Relaxed structures: VAl3

In VAl3, one Al atom in 27 (site 2 of 2) was replaced by Mn or Au. All runs used one cell of 36 atoms, in which the atoms and the lattice relaxed.

Mn substituting for Al (site 2 of 2) in VAl3 (I4/mmm), 1 in 27, spin-polarized, relaxed in r2SCAN:
{"group": "I-4m2", "cell": {"a": 11.225, "c": 8.256}, "sites": [["Al", "2b", 0, 0, 0.5], ["Al", "2c", 0, 0.5, 0.25], ["Al", "8g", 0.1649, 0.1649, 0], ["Al", "8g", 0.1671, 0.1671, 0.5], ["Al", "8h", 0.1668, 0.3332, 0.75], ["Al", "8i", 0, 0.1638, 0.2448], ["Al", "8i", 0, 0.3329, 0.4983], ["Al", "8i", 0, 0.3335, 0.0008], ["Mn", "2a", 0, 0, 0], ["V", "2d", 0, 0.5, 0.75], ["V", "8h", 0.1664, 0.3336, 0.25], ["V", "8i", 0, 0.1685, 0.7487]]}

Mn substituting for Al (site 2 of 2) in VAl3 (I4/mmm), 1 in 27, spin-polarized, relaxed in PBEsol:
{"group": "I-4m2", "cell": {"a": 11.195, "c": 8.247}, "sites": [["Al", "2b", 0, 0, 0.5], ["Al", "2c", 0, 0.5, 0.25], ["Al", "8g", 0.1635, 0.1635, 0], ["Al", "8g", 0.1674, 0.1674, 0.5], ["Al", "8h", 0.1669, 0.3331, 0.75], ["Al", "8i", 0, 0.1626, 0.2424], ["Al", "8i", 0, 0.3325, 0.4979], ["Al", "8i", 0, 0.334, 0.0009], ["Mn", "2a", 0, 0, 0], ["V", "2d", 0, 0.5, 0.75], ["V", "8h", 0.1664, 0.3336, 0.25], ["V", "8i", 0, 0.1684, 0.7499]]}

Mn substituting for Al (site 2 of 2) in VAl3 (I4/mmm), 1 in 27, spin-polarized, relaxed in r2SCAN+rVV10:
{"group": "I-4m2", "cell": {"a": 11.209, "c": 8.243}, "sites": [["Al", "2b", 0, 0, 0.5], ["Al", "2c", 0, 0.5, 0.25], ["Al", "8g", 0.1648, 0.1648, 0], ["Al", "8g", 0.1671, 0.1671, 0.5], ["Al", "8h", 0.1668, 0.3332, 0.75], ["Al", "8i", 0, 0.1638, 0.2447], ["Al", "8i", 0, 0.3328, 0.4983], ["Al", "8i", 0, 0.3335, 0.0008], ["Mn", "2a", 0, 0, 0], ["V", "2d", 0, 0.5, 0.75], ["V", "8h", 0.1665, 0.3335, 0.25], ["V", "8i", 0, 0.1685, 0.7488]]}

Mn substituting for Al (site 2 of 2) in VAl3 (I4/mmm), 1 in 27, spin-polarized, relaxed in HSE06 (doubtful):
{"group": "I-4m2", "cell": {"a": 11.211, "c": 8.281}, "sites": [["Al", "2b", 0, 0, 0.5], ["Al", "2c", 0, 0.5, 0.25], ["Al", "8g", 0.1653, 0.1653, 0], ["Al", "8g", 0.1668, 0.1668, 0.5], ["Al", "8h", 0.1668, 0.3332, 0.75], ["Al", "8i", 0, 0.1639, 0.2457], ["Al", "8i", 0, 0.3332, 0.5003], ["Al", "8i", 0, 0.3334, 0.9988], ["Mn", "2a", 0, 0, 0], ["V", "2d", 0, 0.5, 0.75], ["V", "8h", 0.1663, 0.3337, 0.25], ["V", "8i", 0, 0.1696, 0.7467]]}

Au substituting for Al (site 2 of 2) in VAl3 (I4/mmm), 1 in 27, relaxed in r2SCAN:
{"group": "I-4m2", "cell": {"a": 11.222, "c": 8.3}, "sites": [["Al", "2b", 0, 0, 0.5], ["Al", "2c", 0, 0.5, 0.25], ["Al", "8g", 0.1653, 0.1653, 0], ["Al", "8g", 0.167, 0.167, 0.5], ["Al", "8h", 0.1667, 0.3333, 0.75], ["Al", "8i", 0, 0.1635, 0.2464], ["Al", "8i", 0, 0.333, 0.4976], ["Al", "8i", 0, 0.3339, 0.0002], ["Au", "2a", 0, 0, 0], ["V", "2d", 0, 0.5, 0.75], ["V", "8h", 0.1667, 0.3333, 0.25], ["V", "8i", 0, 0.1723, 0.7431]]}

Au substituting for Al (site 2 of 2) in VAl3 (I4/mmm), 1 in 27, relaxed in PBEsol:
{"group": "I-4m2", "cell": {"a": 11.204, "c": 8.3}, "sites": [["Al", "2b", 0, 0, 0.5], ["Al", "2c", 0, 0.5, 0.25], ["Al", "8g", 0.1653, 0.1653, 0], ["Al", "8g", 0.167, 0.167, 0.5], ["Al", "8h", 0.1667, 0.3333, 0.75], ["Al", "8i", 0, 0.1633, 0.246], ["Al", "8i", 0, 0.3329, 0.4977], ["Al", "8i", 0, 0.3339, 0.0002], ["Au", "2a", 0, 0, 0], ["V", "2d", 0, 0.5, 0.75], ["V", "8h", 0.1667, 0.3333, 0.25], ["V", "8i", 0, 0.1725, 0.7433]]}

Au substituting for Al (site 2 of 2) in VAl3 (I4/mmm), 1 in 27, relaxed in r2SCAN+rVV10:
{"group": "I-4m2", "cell": {"a": 11.206, "c": 8.287}, "sites": [["Al", "2b", 0, 0, 0.5], ["Al", "2c", 0, 0.5, 0.25], ["Al", "8g", 0.1653, 0.1653, 0], ["Al", "8g", 0.167, 0.167, 0.5], ["Al", "8h", 0.1667, 0.3333, 0.75], ["Al", "8i", 0, 0.1635, 0.2464], ["Al", "8i", 0, 0.333, 0.4977], ["Al", "8i", 0, 0.3339, 0.0002], ["Au", "2a", 0, 0, 0], ["V", "2d", 0, 0.5, 0.75], ["V", "8h", 0.1667, 0.3333, 0.25], ["V", "8i", 0, 0.1723, 0.7432]]}

Au substituting for Al (site 2 of 2) in VAl3 (I4/mmm), 1 in 27, relaxed in HSE06:
{"group": "I-4m2", "cell": {"a": 11.184, "c": 8.323}, "sites": [["Al", "2b", 0, 0, 0.5], ["Al", "2c", 0, 0.5, 0.25], ["Al", "8g", 0.1654, 0.1654, 0], ["Al", "8g", 0.1669, 0.1669, 0.5], ["Al", "8h", 0.1666, 0.3334, 0.75], ["Al", "8i", 0, 0.1632, 0.2455], ["Al", "8i", 0, 0.3328, 0.4969], ["Al", "8i", 0, 0.3339, 0.0005], ["Au", "2a", 0, 0, 0], ["V", "2d", 0, 0.5, 0.75], ["V", "8h", 0.1668, 0.3332, 0.25], ["V", "8i", 0, 0.1721, 0.7423]]}
